Relaxed structures from a DFT study of F on Se's site in As2Se3 (C2/m)

They can include metastable forms and reference structures, such as a clean host or a free molecule. Learned potentials proposed many of the starting structures, and made any amorphous part.

A periodic cell (40 As, 1 F and 59 Se atoms, atomic moments summing to 0.6 μB), relaxed in r2SCAN+rVV10:
100
Lattice="-13.6814 0 -0.0324 -6.0329 9.333 -9.487 -6.0329 -9.333 -9.487" pbc="T T T"
Se -13.87 0.003 -18.697
As -16.193 -0.018 -17.693
Se -11.945 -1.855 -16.3
Se -18.668 0.004 -16.269
Se -11.931 1.865 -16.284
Se -15.419 -1.852 -15.766
Se -15.436 1.866 -15.778
F -21.831 0.284 -15.026
As -10.856 -3.691 -14.881
As -17.675 -1.86 -14.9
As -17.687 1.871 -14.886
As -10.839 3.692 -14.866
As -11.498 -0.003 -14.79
As -21.093 1.583 -13.936
As -14.156 -3.712 -13.652
As -14.042 0.006 -13.667
As -20.922 -1.941 -13.636
As -14.158 3.723 -13.638
Se -9.52 -5.595 -12.704
Se -16.371 -3.741 -12.672
Se -9.488 -1.864 -12.663
Se -9.491 1.824 -12.682
Se -16.379 3.75 -12.664
Se -9.458 5.596 -12.718
Se -16.416 0.006 -12.59
Se -19.947 -0.066 -12.355
Se -19.941 -3.78 -12.277
Se -13.124 -1.859 -12.272
Se -13.124 1.876 -12.266
Se -13.13 -5.58 -12.246
Se -19.923 3.838 -12.188
Se -13.14 5.59 -12.242
As -15.602 -1.821 -10.866
As -8.683 0.001 -10.878
As -15.614 1.835 -10.857
As -8.525 3.709 -10.919
As -8.719 -7.463 -10.813
As -15.471 -5.572 -10.833
As -8.735 -3.714 -10.821
As -15.467 5.594 -10.825
As -8.695 7.449 -10.848
Se -11.022 0.019 -9.861
Se -11.045 -7.483 -9.82
Se -11.05 -3.729 -9.816
Se -17.914 -1.917 -9.821
Se -17.918 1.915 -9.833
Se -11.039 3.738 -9.834
Se -11.033 7.472 -9.849
Se -17.863 -5.729 -9.745
Se -17.873 5.766 -9.744
Se -14.652 -7.474 -9.243
Se -7.846 -5.616 -9.19
Se -14.67 -3.748 -9.192
Se -7.823 -1.885 -9.194
Se -14.719 0.005 -9.208
Se -7.781 1.887 -9.235
Se -14.679 3.764 -9.172
Se -7.816 5.607 -9.221
Se -14.652 7.497 -9.245
As -16.976 -7.489 -8.302
As -10.146 1.92 -8.294
As -10.159 5.558 -8.274
As -16.982 7.532 -8.31
As -10.17 -5.594 -8.206
As -16.98 -3.716 -8.178
As -10.138 -1.83 -8.206
As -17.051 0.013 -8.219
As -16.986 3.76 -8.18
Se -12.652 -5.602 -6.781
Se -12.625 -1.84 -6.798
Se -12.618 1.866 -6.816
Se -12.643 5.624 -6.797
Se -5.789 -3.759 -6.724
Se -5.808 -0.003 -6.734
Se -5.813 3.763 -6.734
Se -16.238 -1.862 -6.392
Se -16.256 1.876 -6.388
Se -16.25 -5.664 -6.325
Se -9.409 -3.736 -6.334
Se -9.355 -0.004 -6.323
Se -9.396 3.751 -6.346
Se -16.269 5.655 -6.339
As -11.649 3.742 -5.455
As -11.661 -3.72 -5.432
As -4.772 -1.876 -5.366
As -11.607 0.018 -5.422
As -4.805 1.878 -5.376
As -8.082 -1.859 -4.207
As -14.882 0.013 -4.166
As -8.074 1.883 -4.193
As -14.931 3.727 -4.184
As -14.814 -3.756 -4.115
Se -10.293 -1.86 -3.235
Se -3.456 0 -3.239
Se -10.293 1.87 -3.242
Se -13.892 -1.808 -2.789
Se -7.055 0.008 -2.847
Se -13.905 1.885 -2.812
As -9.501 0.01 -1.459
Se -11.835 0.011 -0.496

A periodic cell (40 As, 1 F and 59 Se atoms, charge +1), relaxed in r2SCAN+rVV10:
100
Lattice="-13.6814 0 -0.0324 -6.0329 9.333 -9.487 -6.0329 -9.333 -9.487" pbc="T T T"
Se -13.886 -0.006 -18.708
As -16.228 -0.003 -17.729
Se -11.884 -1.838 -16.261
Se -18.72 -0.001 -16.31
Se -11.89 1.83 -16.257
Se -15.475 -1.857 -15.822
Se -15.471 1.848 -15.825
F -23.047 0 -15.498
As -10.83 -3.691 -14.883
As -17.722 -1.858 -14.938
As -17.716 1.861 -14.94
As -10.822 3.685 -14.882
As -11.059 -0.002 -14.833
As -14.123 -3.708 -13.624
As -20.926 -1.83 -13.592
As -14.14 0.002 -13.588
As -20.935 1.818 -13.596
As -14.127 3.697 -13.631
Se -9.505 -5.586 -12.689
Se -16.348 -3.73 -12.662
Se -9.486 1.833 -12.653
Se -16.349 3.737 -12.658
Se -9.514 5.58 -12.7
Se -9.479 -1.841 -12.646
Se -16.368 0.004 -12.644
Se -19.933 -3.711 -12.311
Se -19.951 3.71 -12.316
Se -13.122 -5.589 -12.243
Se -13.12 -1.862 -12.233
Se -19.921 -0.003 -12.171
Se -13.118 1.862 -12.232
Se -13.125 5.575 -12.249
As -15.493 -5.583 -10.873
As -15.499 5.579 -10.872
As -8.714 -7.465 -10.832
As -8.724 -3.73 -10.812
As -15.574 -1.868 -10.805
As -8.714 -0.005 -10.79
As -15.577 1.857 -10.804
As -8.731 3.717 -10.815
As -8.719 7.452 -10.836
Se -11.056 -7.473 -9.855
Se -17.884 -5.702 -9.802
Se -11.046 -3.736 -9.834
Se -17.905 -1.917 -9.813
Se -11.054 -0.002 -9.813
Se -17.908 1.905 -9.818
Se -11.057 3.728 -9.829
Se -17.883 5.697 -9.796
Se -11.06 7.46 -9.849
Se -14.666 -7.476 -9.266
Se -14.656 7.48 -9.265
Se -7.84 -5.614 -9.205
Se -14.671 -3.74 -9.203
Se -7.847 -1.879 -9.175
Se -14.711 0.003 -9.188
Se -7.848 1.889 -9.176
Se -14.673 3.746 -9.202
Se -7.847 5.605 -9.219
As -17.002 -7.473 -8.363
As -16.993 7.471 -8.366
As -10.18 -5.613 -8.219
As -16.988 -3.743 -8.162
As -10.183 -1.866 -8.202
As -17.058 0.003 -8.224
As -10.182 1.872 -8.202
As -16.983 3.747 -8.16
As -10.186 5.607 -8.217
Se -12.657 -5.604 -6.833
Se -5.785 -3.767 -6.758
Se -12.648 -1.868 -6.806
Se -5.809 0.002 -6.76
Se -12.645 1.863 -6.808
Se -5.791 3.76 -6.759
Se -12.66 5.601 -6.835
Se -16.242 -5.672 -6.353
Se -9.423 -3.754 -6.353
Se -16.257 -1.876 -6.383
Se -16.259 1.872 -6.381
Se -9.42 3.743 -6.351
Se -16.248 5.657 -6.352
Se -9.404 -0.003 -6.346
As -11.663 -3.744 -5.444
As -4.806 -1.878 -5.387
As -11.65 0 -5.431
As -4.809 1.88 -5.387
As -11.661 3.745 -5.446
As -14.949 -3.752 -4.204
As -8.064 -1.883 -4.187
As -14.892 -0.006 -4.164
As -8.062 1.873 -4.188
As -14.937 3.742 -4.191
Se -10.287 -1.874 -3.242
Se -3.451 0.001 -3.229
Se -10.284 1.872 -3.239
Se -13.915 -1.894 -2.814
Se -7.051 -0.003 -2.832
Se -13.912 1.883 -2.811
As -9.497 -0.009 -1.449
Se -11.852 -0.008 -0.507

A periodic cell (20 As, 1 F and 29 Se atoms, charge -1), relaxed in r2SCAN+rVV10:
50
Lattice="-0.8078 0 9.4708 6.8407 -9.333 0.0162 6.8407 9.333 0.0162" pbc="T T T"
Se 5.031 -5.596 0.349
Se 5.057 -1.886 0.29
Se 11.923 -0.018 0.345
Se 4.96 5.578 0.399
Se 4.849 1.796 0.48
As 2.693 -1.914 1.221
As 9.458 -3.814 1.318
As 9.567 3.773 1.353
As 9.527 0.004 1.452
As 2.437 1.645 1.457
Se 6.879 -7.442 2.833
Se 7.033 -3.718 2.831
Se 7.171 0.029 2.75
Se 7.107 3.824 2.818
Se 7.124 7.573 2.774
Se 3.495 -3.654 3.235
Se 3.319 3.588 3.229
Se 10.294 -1.9 3.291
Se 10.294 1.909 3.301
As 1.594 0.171 3.576
F 4.171 -0.29 4.098
As 8.071 1.944 4.146
As 7.963 -5.584 4.17
As 8.099 -1.866 4.169
As 8.117 5.712 4.161
As 4.789 -1.638 5.27
As 4.901 -5.601 5.526
As 11.626 -0.025 5.462
As 4.851 1.923 5.502
As 4.842 5.565 5.484
Se 9.435 -3.777 6.331
Se 2.61 -1.835 6.289
Se 9.467 3.74 6.326
Se 9.415 -0.001 6.383
Se 2.579 1.862 6.373
Se 5.79 -7.528 6.84
Se 5.818 0.077 6.807
Se 5.775 7.433 6.826
Se 5.806 -3.816 6.935
Se 5.843 3.739 6.881
As 3.491 -3.685 8.056
As 3.349 0.037 8.242
As 3.242 3.675 8.243
As 10.187 -1.865 8.299
As 10.226 1.852 8.272
Se 7.79 -5.524 9.149
Se 0.966 -0.077 9.099
Se 7.836 -1.824 9.294
Se 7.871 1.874 9.301
Se 7.843 5.634 9.267

A periodic cell (20 As, 1 F and 29 Se atoms, charge -1), relaxed in r2SCAN+rVV10:
50
Lattice="-0.8078 0 9.4708 6.8407 -9.333 0.0162 6.8407 9.333 0.0162" pbc="T T T"
Se 5.075 1.934 0.192
Se 11.92 0.036 0.306
Se 5.034 5.609 0.263
Se 4.984 -5.559 0.378
Se 4.832 -1.731 0.475
As 2.707 1.944 1.161
As 9.465 3.829 1.242
As 9.548 -3.741 1.287
As 2.434 -1.616 1.402
As 9.559 0.026 1.391
Se 7.185 -7.58 2.748
Se 7.16 0.013 2.663
Se 7.01 3.724 2.713
Se 7.134 -3.782 2.787
Se 6.841 7.452 2.767
Se 3.273 -3.563 3.171
Se 10.305 -1.841 3.248
Se 10.274 1.938 3.243
Se 3.534 3.695 3.18
As 1.604 -0.213 3.536
F 4.133 0.338 3.995
As 8.082 -1.902 4.092
As 8.051 1.872 4.071
As 7.906 5.583 4.075
As 8.194 -5.695 4.151
As 4.754 1.663 5.157
As 4.889 -5.546 5.43
As 11.625 0.073 5.409
As 4.871 5.647 5.429
As 4.846 -1.931 5.46
Se 9.436 -3.671 6.242
Se 2.603 1.854 6.191
Se 2.567 -1.87 6.338
Se 9.418 0.063 6.346
Se 9.489 3.819 6.307
Se 5.792 -0.059 6.721
Se 5.816 -7.395 6.775
Se 5.864 -3.719 6.837
Se 5.78 3.866 6.842
Se 5.771 7.565 6.764
As 3.508 3.719 7.985
As 3.24 -3.683 8.189
As 10.229 -1.823 8.212
As 3.34 -0.042 8.196
As 10.219 1.905 8.238
Se 0.96 0.121 9.056
Se 7.793 5.527 9.065
Se 7.818 -5.607 9.249
Se 7.867 -1.845 9.247
Se 7.87 1.848 9.211

A periodic cell (20 As, 1 F and 29 Se atoms, charge -1), relaxed in r2SCAN+rVV10:
50
Lattice="-0.8078 0 9.4708 6.8407 -9.333 0.0162 6.8407 9.333 0.0162" pbc="T T T"
Se 4.973 1.844 0.207
Se 4.923 -1.827 0.251
Se 11.81 -0.014 0.291
Se 4.972 -5.526 0.403
Se 4.985 5.513 0.364
As 2.597 -1.818 1.191
As 2.642 1.897 1.187
As 9.534 -3.751 1.318
As 9.503 -0.062 1.3
As 9.545 3.671 1.398
Se 7.034 -0.034 2.656
Se 6.975 3.684 2.73
Se 6.954 -7.455 2.815
Se 6.999 -3.747 2.774
Se 6.914 7.441 2.789
Se 3.336 -3.714 3.224
Se 10.233 -1.871 3.174
Se 10.208 1.848 3.204
Se 3.391 3.686 3.198
F 4.051 0.316 3.871
As 7.937 1.838 4.04
As 8.015 -5.619 4.121
As 7.997 -1.888 4.053
As 7.944 5.591 4.087
As 1.041 -0.004 4.158
As 4.623 1.59 5.067
As 12.419 0.015 5.232
As 4.752 -5.658 5.398
As 4.72 -1.978 5.377
As 4.923 5.613 5.478
Se 9.468 -3.685 6.22
Se 2.469 -1.912 6.232
Se 2.492 1.819 6.157
Se 9.367 3.693 6.301
Se 9.383 0.008 6.404
Se 5.667 -0.079 6.637
Se 5.878 -7.425 6.753
Se 5.707 -3.794 6.808
Se 5.898 7.498 6.793
Se 5.749 3.857 6.942
As 10.083 -1.728 8.002
As 3.227 -0.014 7.968
As 10.049 1.713 8.059
As 3.522 3.803 8.177
As 3.337 -3.812 8.266
Se 0.92 0.014 9.029
Se 7.827 -1.925 9.164
Se 7.812 1.877 9.184
Se 7.758 -5.694 9.283
Se 7.78 5.701 9.297

A periodic cell (20 As, 1 F and 29 Se atoms, charge +1), relaxed in HSE06:
50
Lattice="-0.8078 0 9.4708 6.8407 -9.333 0.0162 6.8407 9.333 0.0162" pbc="T T T"
Se 5.045 -1.877 0.226
Se 5.048 1.883 0.223
Se 5.029 -5.593 0.301
Se 11.866 -0.001 0.285
Se 5.031 5.593 0.295
As 2.733 -1.871 1.152
As 2.738 1.871 1.155
As 9.553 -0.001 1.303
As 9.613 -3.727 1.42
As 9.613 3.729 1.421
Se 7.068 -7.478 2.741
Se 7.149 -0.001 2.728
Se 7.127 3.741 2.749
Se 7.062 7.476 2.74
Se 7.133 -3.745 2.751
Se 3.465 -3.703 3.198
Se 10.312 -1.891 3.219
Se 10.309 1.891 3.218
Se 3.469 3.7 3.196
F 2.665 -0.005 3.525
As 8.095 -5.622 4.087
As 8.081 -1.873 4.087
As 0.98 -0.001 4.121
As 8.078 1.87 4.086
As 8.088 5.618 4.082
As 4.789 -5.609 5.389
As 4.876 -1.874 5.437
As 4.875 1.871 5.435
As 4.789 5.61 5.386
As 11.628 0.001 5.46
Se 9.427 -3.745 6.304
Se 2.64 -1.862 6.275
Se 9.411 0.002 6.321
Se 2.64 1.857 6.271
Se 9.427 3.747 6.31
Se 5.766 -7.451 6.744
Se 5.763 7.452 6.744
Se 5.788 -3.731 6.775
Se 5.836 -0.002 6.779
Se 5.783 3.729 6.776
As 3.389 -3.752 8.138
As 3.381 -0.004 8.066
As 3.39 3.747 8.137
As 10.18 -1.865 8.204
As 10.18 1.865 8.205
Se 1.075 -0.002 9.048
Se 7.895 -5.682 9.242
Se 7.895 5.678 9.235
Se 7.897 -1.885 9.255
Se 7.899 1.881 9.255

A periodic cell (20 As, 1 F and 29 Se atoms, net moment 1 μB), relaxed in HSE06:
50
Lattice="-0.8078 0 9.4708 6.8407 -9.333 0.0162 6.8407 9.333 0.0162" pbc="T T T"
Se 5.053 -1.875 0.245
Se 5.118 1.93 0.187
Se 11.854 -0.001 0.271
Se 5.016 5.579 0.304
Se 4.992 -5.556 0.367
As 2.786 -1.757 1.136
As 2.839 1.882 1.133
As 9.573 -3.829 1.308
As 9.565 -0.055 1.363
As 9.592 3.763 1.409
Se 7.022 -7.496 2.71
Se 7.174 -0.009 2.723
Se 6.98 7.514 2.7
Se 7.113 -3.757 2.787
Se 7.067 3.738 2.766
Se 3.382 -3.672 3.225
Se 10.33 -1.856 3.219
Se 10.304 1.905 3.216
Se 3.451 3.674 3.207
F 4.05 0.289 3.896
As 8.061 -5.653 4.066
As 8.128 -1.897 4.105
As 8.07 1.887 4.085
As 7.991 5.648 4.054
As 0.506 0.007 4.215
As 4.729 1.525 5.012
As 4.733 -5.625 5.384
As 4.866 -2.018 5.386
As 11.677 0.025 5.389
As 4.908 5.631 5.446
Se 9.5 -3.693 6.219
Se 2.676 1.809 6.203
Se 2.635 -1.864 6.264
Se 9.385 3.75 6.31
Se 9.343 0.028 6.428
Se 5.828 -0.101 6.554
Se 5.759 -7.448 6.7
Se 5.775 7.555 6.748
Se 5.768 -3.817 6.833
Se 5.813 3.904 6.919
As 3.37 0.003 7.878
As 10.149 -1.826 8.142
As 3.658 3.769 8.099
As 3.416 -3.753 8.22
As 10.105 1.804 8.187
Se 1.127 0.046 8.949
Se 7.854 -5.702 9.329
Se 7.886 -1.909 9.251
Se 7.877 1.879 9.261
Se 7.893 5.763 9.309

A periodic cell (20 As, 1 F and 29 Se atoms, charge -1), relaxed in HSE06:
50
Lattice="-0.8078 0 9.4708 6.8407 -9.333 0.0162 6.8407 9.333 0.0162" pbc="T T T"
Se 4.992 -1.883 0.141
Se 4.907 1.847 0.235
Se 11.781 0.029 0.296
Se 4.979 -5.491 0.392
Se 4.936 5.511 0.453
As 2.703 -1.895 1.136
As 2.632 1.772 1.143
As 9.532 0.111 1.321
As 9.54 3.812 1.305
As 9.551 -3.652 1.435
Se 7.066 0.033 2.697
Se 6.875 -7.442 2.793
Se 6.964 -3.666 2.778
Se 7.012 3.745 2.828
Se 6.966 7.47 2.795
Se 3.379 -3.683 3.216
Se 10.21 -1.873 3.17
Se 10.24 1.856 3.168
Se 3.283 3.705 3.255
F 4.063 -0.322 3.856
As 7.964 -1.835 4.049
As 7.909 -5.589 4.088
As 0.967 0.022 4.124
As 8.036 1.886 4.076
As 8.008 5.628 4.105
As 4.65 -1.528 5.051
As 12.398 -0.036 5.2
As 4.707 2.055 5.387
As 4.743 5.668 5.413
As 4.904 -5.672 5.477
Se 2.546 -1.798 6.156
Se 9.465 3.628 6.178
Se 9.368 -3.668 6.306
Se 2.473 1.917 6.257
Se 9.347 -0.021 6.457
Se 5.672 0.143 6.585
Se 5.879 7.43 6.718
Se 5.881 -7.543 6.756
Se 5.684 3.824 6.815
Se 5.733 -3.933 6.971
As 3.202 0.016 7.842
As 10.06 1.718 7.997
As 10.017 -1.718 8.086
As 3.591 -3.82 8.182
As 3.304 3.81 8.324
Se 0.968 -0.048 8.978
Se 7.842 -1.897 9.214
Se 7.859 1.942 9.181
Se 7.796 -5.747 9.314
Se 7.759 5.687 9.331

A periodic cell (20 As, 1 F and 29 Se atoms, charge +1), relaxed in DD-RSH-CAM:
50
Lattice="-0.8078 0 9.4708 6.8407 -9.333 0.0162 6.8407 9.333 0.0162" pbc="T T T"
Se 5.05 -1.875 0.221
Se 5.054 1.88 0.218
Se 5.033 -5.592 0.298
Se 11.876 -0.001 0.282
Se 5.035 5.592 0.291
As 2.724 -1.868 1.158
As 2.729 1.867 1.16
As 9.549 -0.002 1.308
As 9.6 -3.73 1.421
As 9.6 3.733 1.423
Se 7.08 -7.479 2.746
Se 7.166 0 2.733
Se 7.075 7.477 2.746
Se 7.143 -3.745 2.754
Se 7.136 3.741 2.752
Se 3.48 -3.702 3.202
Se 10.325 -1.888 3.224
Se 10.322 1.888 3.224
Se 3.484 3.699 3.199
F 2.639 -0.004 3.541
As 8.107 -5.622 4.104
As 8.093 -1.873 4.106
As 0.985 -0.001 4.138
As 8.09 1.871 4.105
As 8.1 5.617 4.098
As 4.781 -5.613 5.367
As 4.87 -1.881 5.425
As 11.617 0.001 5.444
As 4.871 1.878 5.422
As 4.781 5.613 5.364
Se 9.417 -3.744 6.297
Se 2.627 -1.863 6.269
Se 9.395 0.002 6.317
Se 2.629 1.858 6.264
Se 9.416 3.746 6.302
Se 5.755 -7.451 6.741
Se 5.752 7.451 6.741
Se 5.785 -3.733 6.77
Se 5.833 -0.003 6.773
Se 5.779 3.731 6.772
As 3.395 -3.751 8.133
As 3.391 -0.003 8.061
As 3.396 3.747 8.134
As 10.187 -1.864 8.201
As 10.188 1.864 8.201
Se 1.071 -0.002 9.046
Se 7.885 -5.675 9.245
Se 7.886 5.673 9.237
Se 7.89 -1.886 9.259
Se 7.893 1.882 9.261

A periodic cell (20 As, 1 F and 29 Se atoms, net moment 1 μB), relaxed in DD-RSH-CAM:
50
Lattice="-0.8078 0 9.4708 6.8407 -9.333 0.0162 6.8407 9.333 0.0162" pbc="T T T"
Se 5.051 -1.874 0.233
Se 11.868 0.003 0.248
Se 5.102 1.909 0.19
Se 5.01 -5.551 0.335
Se 5.027 5.577 0.295
As 2.763 -1.775 1.14
As 2.804 1.879 1.137
As 9.583 -3.805 1.311
As 9.569 -0.042 1.367
As 9.592 3.761 1.39
Se 7.013 -7.489 2.712
Se 7.195 -0.004 2.735
Se 6.993 7.512 2.7
Se 7.132 -3.758 2.792
Se 7.1 3.736 2.77
Se 3.412 -3.667 3.215
Se 10.352 -1.876 3.219
Se 10.327 1.903 3.23
Se 3.464 3.669 3.203
F 4.051 0.314 3.944
As 8.076 -5.654 4.085
As 8.146 -1.895 4.122
As 8.094 1.883 4.117
As 8.022 5.649 4.07
As 0.494 0.009 4.226
As 4.715 1.558 5.023
As 4.722 -5.621 5.357
As 4.859 -1.996 5.376
As 11.649 0.019 5.363
As 4.9 5.605 5.443
Se 9.481 -3.72 6.22
Se 2.656 1.82 6.223
Se 2.625 -1.857 6.264
Se 9.368 3.759 6.291
Se 9.321 0.016 6.425
Se 5.801 -0.083 6.584
Se 5.743 -7.453 6.691
Se 5.768 7.552 6.738
Se 5.761 -3.805 6.824
Se 5.808 3.878 6.909
As 3.389 0.004 7.923
As 10.171 -1.836 8.138
As 3.616 3.753 8.075
As 3.415 -3.743 8.175
As 10.126 1.819 8.176
Se 1.112 0.034 8.964
Se 7.859 -5.698 9.307
Se 7.889 -1.899 9.262
Se 7.871 1.874 9.272
Se 7.885 5.741 9.306

A periodic cell (20 As, 1 F and 29 Se atoms, charge -1), relaxed in DD-RSH-CAM:
50
Lattice="-0.8078 0 9.4708 6.8407 -9.333 0.0162 6.8407 9.333 0.0162" pbc="T T T"
Se 4.952 -1.847 0.147
Se 4.897 1.837 0.21
Se 11.799 0.014 0.281
Se 4.961 -5.495 0.369
Se 4.947 5.506 0.401
As 2.653 -1.898 1.162
As 2.603 1.811 1.17
As 9.521 0.072 1.306
As 9.534 3.769 1.325
As 9.55 -3.675 1.413
Se 7.077 0.029 2.667
Se 6.926 -7.439 2.809
Se 7 -3.675 2.76
Se 7.028 3.743 2.812
Se 6.981 7.458 2.833
Se 3.403 -3.684 3.196
Se 10.232 -1.861 3.176
Se 10.255 1.879 3.156
Se 3.334 3.713 3.228
F 4.065 -0.338 3.896
As 7.983 -1.837 4.048
As 7.955 -5.59 4.104
As 8.04 1.883 4.064
As 8.039 5.622 4.136
As 1.021 0.01 4.179
As 4.62 -1.567 5.063
As 12.407 -0.023 5.208
As 4.694 2.013 5.378
As 4.728 5.667 5.382
As 4.903 -5.635 5.475
Se 2.5 -1.815 6.156
Se 2.449 1.92 6.236
Se 9.459 3.651 6.201
Se 9.353 -3.668 6.287
Se 9.365 -0.007 6.434
Se 5.639 0.111 6.621
Se 5.866 7.426 6.731
Se 5.882 -7.519 6.771
Se 5.666 3.807 6.811
Se 5.711 -3.889 6.962
As 3.214 0.019 7.929
As 10.085 1.721 8.01
As 10.049 -1.714 8.064
As 3.516 -3.818 8.165
As 3.306 3.815 8.261
Se 0.946 -0.019 9.026
Se 7.848 -1.883 9.204
Se 7.859 1.927 9.182
Se 7.78 -5.712 9.313
Se 7.748 5.69 9.313

A periodic cell (20 As and 30 Se atoms), relaxed in HSE06:
50
Lattice="-0.8078 0 9.4708 6.8407 -9.333 0.0162 6.8407 9.333 0.0162" pbc="T T T"
Se 5.024 -5.611 0.274
Se 5.06 -1.894 0.261
Se 11.844 0 0.34
Se 5.055 1.861 0.274
Se 5.019 5.593 0.304
As 9.573 -3.722 1.322
As 2.761 -1.889 1.295
As 2.762 1.889 1.304
As 9.561 3.73 1.305
As 9.586 0.001 1.354
Se 7.164 -7.486 2.721
Se 7.107 -3.746 2.723
Se 7.085 -0.014 2.748
Se 7.128 3.73 2.718
Se 7.166 7.471 2.727
Se 3.489 -3.765 3.224
Se 10.286 -1.873 3.199
Se 3.527 -0.006 3.245
Se 10.294 1.83 3.209
Se 3.475 3.743 3.208
As 8.086 -5.61 4.062
As 8.058 -1.879 4.07
As 1.305 -0.009 4.073
As 8.065 1.857 4.067
As 8.102 5.599 4.07
As 4.816 -5.622 5.42
As 4.779 -1.879 5.381
As 4.808 1.856 5.393
As 4.85 5.6 5.448
As 11.651 -0.013 5.453
Se 9.461 -3.739 6.325
Se 2.58 -1.877 6.291
Se 9.427 -0.023 6.313
Se 2.604 1.874 6.308
Se 9.439 3.708 6.309
Se 5.788 -0.014 6.712
Se 5.78 -7.489 6.768
Se 5.767 -3.748 6.753
Se 5.795 3.726 6.769
Se 5.8 7.473 6.779
As 3.382 -3.735 8.146
As 10.17 -1.875 8.191
As 3.377 0.006 8.169
As 10.181 1.876 8.189
As 3.371 3.733 8.164
Se 7.915 -5.638 9.22
Se 7.894 -1.893 9.2
Se 1.087 -0.016 9.211
Se 7.898 1.882 9.208
Se 7.9 5.616 9.23

A periodic cell (20 As, 1 F and 29 Se atoms, charge -1), relaxed in HSE06:
50
Lattice="-0.8078 0 9.4708 6.8407 -9.333 0.0162 6.8407 9.333 0.0162" pbc="T T T"
Se 4.998 1.881 0.149
Se 4.91 -1.847 0.246
Se 11.775 -0.03 0.305
Se 4.977 5.506 0.395
Se 4.934 -5.514 0.458
As 2.635 -1.776 1.147
As 2.71 1.897 1.137
As 9.54 -3.813 1.309
As 9.526 -0.107 1.329
As 9.543 3.643 1.437
Se 7.056 -0.039 2.697
Se 6.962 -7.466 2.791
Se 7.005 -3.746 2.81
Se 6.949 3.668 2.768
Se 6.879 7.438 2.792
Se 10.242 -1.852 3.166
Se 10.22 1.869 3.177
Se 3.383 3.677 3.21
Se 3.287 -3.701 3.251
F 4.059 0.322 3.854
As 7.968 1.839 4.039
As 8.009 -5.625 4.097
As 8.037 -1.895 4.076
As 0.96 -0.02 4.131
As 7.909 5.582 4.08
As 4.649 1.531 5.048
As 12.385 0.039 5.201
As 4.74 -5.66 5.412
As 4.708 -2.05 5.382
As 4.904 5.664 5.472
Se 9.468 -3.625 6.184
Se 2.551 1.803 6.161
Se 2.471 -1.922 6.257
Se 9.368 3.666 6.308
Se 9.338 0.024 6.46
Se 5.673 -0.137 6.583
Se 5.876 -7.425 6.722
Se 5.694 -3.817 6.813
Se 5.875 7.541 6.757
Se 5.736 3.928 6.963
As 3.207 -0.025 7.842
As 10.059 -1.715 8.001
As 10.017 1.718 8.09
As 3.597 3.824 8.19
As 3.311 -3.813 8.326
Se 0.979 0.047 8.981
Se 7.861 -1.947 9.188
Se 7.835 1.898 9.203
Se 7.764 -5.691 9.325
Se 7.802 5.747 9.311
